Relaxed structures: Rb3NaRu2O8

One point defect at a time was put into Rb3NaRu2O8: O vacancy (2-fold site); Rb vacancy (6-fold site); Ru vacancy. The perfect cell has 42 atoms. Its lattice was held, and the atoms relaxed.

Rb3NaRu2O8 (P-3m1), spin-polarized, relaxed in r2SCAN:
{"group": "P-3m1", "cell": {"a": 6.053, "c": 7.912}, "sites": [["Na", "1b", 0, 0, 0.5], ["O", "2d", "1/3", "2/3", 0.0026], ["O", "6i", 0.1771, 0.3542, 0.6935], ["Rb", "1a", 0, 0, 0], ["Rb", "2d", "1/3", "2/3", 0.347], ["Ru", "2d", "1/3", "2/3", 0.7821]]}

Rb3NaRu2O8 (P-3m1), spin-polarized, relaxed in r2SCAN+D3(BJ)-ATM:
{"group": "P-3m1", "cell": {"a": 6.014, "c": 7.882}, "sites": [["Na", "1b", 0, 0, 0.5], ["O", "2d", "1/3", "2/3", 0.0049], ["O", "6i", 0.1764, 0.3528, 0.6941], ["Rb", "1a", 0, 0, 0], ["Rb", "2d", "1/3", "2/3", 0.349], ["Ru", "2d", "1/3", "2/3", 0.7837]]}

A neutral O vacancy (2-fold site) in Rb3NaRu2O8 (P-3m1), 42-atom cell, spin-polarized, relaxed in r2SCAN:
{"group": "R3", "cell": {"a": 10.484, "c": 23.737}, "sites": [["Na", "9b", 0.0007, 0.3322, 0.168], ["O", "3a", 0, 0, 0.666], ["O", "3a", 0, 0, 0.9988], ["O", "9b", 0.0012, 0.1684, 0.24], ["O", "9b", 0.0029, 0.5095, 0.0998], ["O", "9b", 0.0034, 0.1573, 0.5626], ["O", "9b", 0.0141, 0.6784, 0.6669], ["O", "9b", 0.1539, 0.8202, 0.7731], ["O", "9b", 0.1584, 0.0047, 0.896], ["O", "9b", 0.1587, 0.823, 0.1009], ["Rb", "3a", 0, 0, 0.1108], ["Rb", "3a", 0, 0, 0.4452], ["Rb", "3a", 0, 0, 0.7814], ["Rb", "9b", 0.0019, 0.6667, 0.8858], ["Rb", "9b", 0.0143, 0.3342, 0.6659], ["Ru", "3a", 0, 0, 0.2482], ["Ru", "3a", 0, 0, 0.5924], ["Ru", "3a", 0, 0, 0.9253], ["Ru", "9b", 0.0003, 0.6658, 0.4068]]}

A neutral O vacancy (2-fold site) in Rb3NaRu2O8 (P-3m1), 42-atom cell, spin-polarized, relaxed in PBEsol:
{"group": "R3", "cell": {"a": 10.466, "c": 23.671}, "sites": [["Na", "9b", 0.001, 0.3321, 0.5012], ["O", "3a", 0, 0, 0.3326], ["O", "3a", 0, 0, 0.9998], ["O", "9b", 0.0017, 0.169, 0.5749], ["O", "9b", 0.0033, 0.1575, 0.8959], ["O", "9b", 0.0038, 0.509, 0.432], ["O", "9b", 0.0186, 0.6822, 0.9996], ["O", "9b", 0.1527, 0.8192, 0.1074], ["O", "9b", 0.159, 0.0053, 0.2293], ["O", "9b", 0.1595, 0.8234, 0.4336], ["Rb", "3a", 0, 0, 0.1146], ["Rb", "3a", 0, 0, 0.4438], ["Rb", "3a", 0, 0, 0.7782], ["Rb", "9b", 0.0019, 0.6669, 0.2195], ["Rb", "9b", 0.0159, 0.3345, 0.9992], ["Ru", "3a", 0, 0, 0.2588], ["Ru", "3a", 0, 0, 0.5816], ["Ru", "3a", 0, 0, 0.926], ["Ru", "9b", 0.0003, 0.6659, 0.7396]]}

A neutral O vacancy (2-fold site) in Rb3NaRu2O8 (P-3m1), 42-atom cell, spin-polarized, relaxed in r2SCAN+D3(BJ)-ATM:
{"group": "R3", "cell": {"a": 10.417, "c": 23.645}, "sites": [["Na", "9b", 0.0008, 0.3323, 0.1679], ["O", "3a", 0, 0, 0.6667], ["O", "3a", 0, 0, 0.9997], ["O", "9b", 0.0012, 0.1692, 0.2402], ["O", "9b", 0.0028, 0.5088, 0.0997], ["O", "9b", 0.0033, 0.158, 0.5627], ["O", "9b", 0.0133, 0.6777, 0.6661], ["O", "9b", 0.1548, 0.8211, 0.7727], ["O", "9b", 0.159, 0.0045, 0.8963], ["O", "9b", 0.1593, 0.8236, 0.1008], ["Rb", "3a", 0, 0, 0.1118], ["Rb", "3a", 0, 0, 0.4453], ["Rb", "3a", 0, 0, 0.7821], ["Rb", "9b", 0, 0.6684, 0.2185], ["Rb", "9b", 0.0138, 0.3341, 0.666], ["Ru", "3a", 0, 0, 0.2491], ["Ru", "3a", 0, 0, 0.5928], ["Ru", "3a", 0, 0, 0.9259], ["Ru", "9b", 0.0004, 0.6658, 0.4063]]}

A neutral Rb vacancy (6-fold site) in Rb3NaRu2O8 (P-3m1), 42-atom cell, spin-polarized, relaxed in r2SCAN:
{"group": "R-3", "cell": {"a": 10.484, "c": 23.737}, "sites": [["Na", "3b", 0, 0, 0.5], ["Na", "6c", 0, 0, 0.1638], ["O", "18f", 0.0011, 0.8151, 0.8938], ["O", "18f", 0.0023, 0.6585, 0.9987], ["O", "18f", 0.0058, 0.8287, 0.23], ["O", "18f", 0.0069, 0.1785, 0.4358], ["Rb", "6c", 0, 0, 0.333], ["Rb", "18f", 0.0012, 0.6727, 0.1134], ["Ru", "18f", 0.0012, 0.6631, 0.9257]]}

A neutral Rb vacancy (6-fold site) in Rb3NaRu2O8 (P-3m1), 42-atom cell, spin-polarized, relaxed in PBEsol:
{"group": "R-3", "cell": {"a": 10.466, "c": 23.671}, "sites": [["Na", "3b", 0, 0, 0.5], ["Na", "6c", 0, 0, 0.1637], ["O", "18f", 0.0009, 0.8136, 0.8931], ["O", "18f", 0.0025, 0.6598, 0.9993], ["O", "18f", 0.0073, 0.8304, 0.2305], ["O", "18f", 0.0084, 0.1782, 0.4355], ["Rb", "6c", 0, 0, 0.333], ["Rb", "18f", 0.0009, 0.6732, 0.1132], ["Ru", "18f", 0.001, 0.6619, 0.926]]}

A neutral Rb vacancy (6-fold site) in Rb3NaRu2O8 (P-3m1), 42-atom cell, spin-polarized, relaxed in r2SCAN+D3(BJ)-ATM:
{"group": "R-3", "cell": {"a": 10.417, "c": 23.645}, "sites": [["Na", "3b", 0, 0, 0.5], ["Na", "6c", 0, 0, 0.164], ["O", "18f", 0.0009, 0.817, 0.8945], ["O", "18f", 0.0016, 0.6582, 0.9997], ["O", "18f", 0.0048, 0.8283, 0.2303], ["O", "18f", 0.0059, 0.1779, 0.4357], ["Rb", "6c", 0, 0, 0.3331], ["Rb", "18f", 0.0012, 0.6721, 0.1142], ["Ru", "18f", 0.0011, 0.664, 0.9264]]}

A neutral Ru vacancy in Rb3NaRu2O8 (P-3m1), 42-atom cell, spin-polarized, relaxed in r2SCAN:
{"group": "R3", "cell": {"a": 10.484, "c": 23.737}, "sites": [["Na", "9b", 0.0014, 0.3398, 0.4994], ["O", "3a", 0, 0, 0.3348], ["O", "3a", 0, 0, 0.6357], ["O", "3a", 0, 0, 0.9991], ["O", "9b", 0.0006, 0.1181, 0.5654], ["O", "9b", 0.0011, 0.1573, 0.2321], ["O", "9b", 0.0015, 0.5109, 0.7746], ["O", "9b", 0.0016, 0.5103, 0.4326], ["O", "9b", 0.0198, 0.6781, 0.0016], ["O", "9b", 0.1578, 0.8221, 0.4364], ["O", "9b", 0.1588, 0.0035, 0.8969], ["Rb", "3a", 0, 0, 0.1157], ["Rb", "3a", 0, 0, 0.4546], ["Rb", "3a", 0, 0, 0.7746], ["Rb", "9b", 0.0002, 0.3365, 0.999], ["Rb", "9b", 0.0156, 0.6675, 0.222], ["Ru", "3a", 0, 0, 0.2615], ["Ru", "3a", 0, 0, 0.9256], ["Ru", "9b", 0.0053, 0.6702, 0.0748]]}

A neutral Ru vacancy in Rb3NaRu2O8 (P-3m1), 42-atom cell, spin-polarized, relaxed in PBEsol:
{"group": "R3", "cell": {"a": 10.466, "c": 23.671}, "sites": [["Na", "9b", 0.0019, 0.3407, 0.8329], ["O", "3a", 0, 0, 0.333], ["O", "3a", 0, 0, 0.6689], ["O", "3a", 0, 0, 0.9686], ["O", "9b", 0.0009, 0.1171, 0.8981], ["O", "9b", 0.0011, 0.1576, 0.5657], ["O", "9b", 0.0025, 0.5089, 0.7637], ["O", "9b", 0.0026, 0.5137, 0.1101], ["O", "9b", 0.0292, 0.6859, 0.3347], ["O", "9b", 0.1591, 0.8225, 0.7686], ["O", "9b", 0.1606, 0.006, 0.2306], ["Rb", "3a", 0, 0, 0.1057], ["Rb", "3a", 0, 0, 0.449], ["Rb", "3a", 0, 0, 0.788], ["Rb", "9b", 0.0089, 0.3375, 0.333], ["Rb", "9b", 0.0189, 0.6681, 0.5563], ["Ru", "3a", 0, 0, 0.2592], ["Ru", "3a", 0, 0, 0.5953], ["Ru", "9b", 0.0051, 0.6703, 0.4078]]}

A neutral Ru vacancy in Rb3NaRu2O8 (P-3m1), 42-atom cell, spin-polarized, relaxed in r2SCAN+D3(BJ)-ATM:
{"group": "R3", "cell": {"a": 10.417, "c": 23.645}, "sites": [["Na", "9b", 0.0014, 0.3388, 0.4997], ["O", "3a", 0, 0, 0.0001], ["O", "3a", 0, 0, 0.3357], ["O", "3a", 0, 0, 0.6363], ["O", "9b", 0.0005, 0.1187, 0.5657], ["O", "9b", 0.0012, 0.5092, 0.7737], ["O", "9b", 0.0014, 0.51, 0.4331], ["O", "9b", 0.0015, 0.1582, 0.2323], ["O", "9b", 0.0169, 0.6762, 0.0008], ["O", "9b", 0.1581, 0.8227, 0.4363], ["O", "9b", 0.1596, 0.0036, 0.8973], ["Rb", "3a", 0, 0, 0.1164], ["Rb", "3a", 0, 0, 0.4548], ["Rb", "3a", 0, 0, 0.7753], ["Rb", "9b", 0.0063, 0.3372, 0.3321], ["Rb", "9b", 0.014, 0.6674, 0.2211], ["Ru", "3a", 0, 0, 0.2621], ["Ru", "3a", 0, 0, 0.9263], ["Ru", "9b", 0.0055, 0.6704, 0.0743]]}
